Relaxed structures: ScAlN2

A uniaxial stress strained ScAlN2 along [11-20]. Positive strain is tensile. The atoms and the rest of the lattice relaxed, so that the only stress is the imposed one.

ScAlN2 (P3m1), -1.2% uniaxial strain along [11-20], relaxed in PBEsol (VASP):
{"group": "Cm", "cell": {"a": 5.774, "b": 3.287, "c": 5.155, "beta": 90.05}, "sites": [["Al", "2a", 0.167, 0.5, 0.9997], ["N", "2a", 0.1679, 0.5, 0.6345], ["N", "2a", 0.4993, 0.5, 0.0947], ["Sc", "2a", 0.4992, 0.5, 0.5111]]}

ScAlN2 (P3m1), -2.4% uniaxial strain along [11-20], relaxed in PBEsol (VASP):
{"group": "Cm", "cell": {"a": 5.786, "b": 3.247, "c": 5.188, "beta": 90.1}, "sites": [["Al", "2a", 0.1674, 0.5, 0.9988], ["N", "2a", 0.1691, 0.5, 0.6361], ["N", "2a", 0.4986, 0.5, 0.0958], ["Sc", "2a", 0.4983, 0.5, 0.5093]]}

ScAlN2 (P3m1), -3.6% uniaxial strain along [11-20], relaxed in PBEsol (VASP):
{"group": "Cm", "cell": {"a": 5.798, "b": 3.207, "c": 5.218, "beta": 90.17}, "sites": [["Al", "2a", 0.1678, 0.5, 0.9981], ["N", "2a", 0.1702, 0.5, 0.6375], ["N", "2a", 0.4979, 0.5, 0.0968], ["Sc", "2a", 0.4974, 0.5, 0.5076]]}

ScAlN2 (P3m1), -3.6% uniaxial strain along [11-20], other dimensions held, relaxed in PBEsol (VASP):
{"group": "Cm", "cell": {"a": 5.763, "b": 3.207, "c": 5.117, "beta": 90.0}, "sites": [["Al", "2a", 0.1678, 0.5, 0.0002], ["N", "2a", 0.1699, 0.5, 0.6355], ["N", "2a", 0.4977, 0.5, 0.0947], ["Sc", "2a", 0.498, 0.5, 0.5096]]}
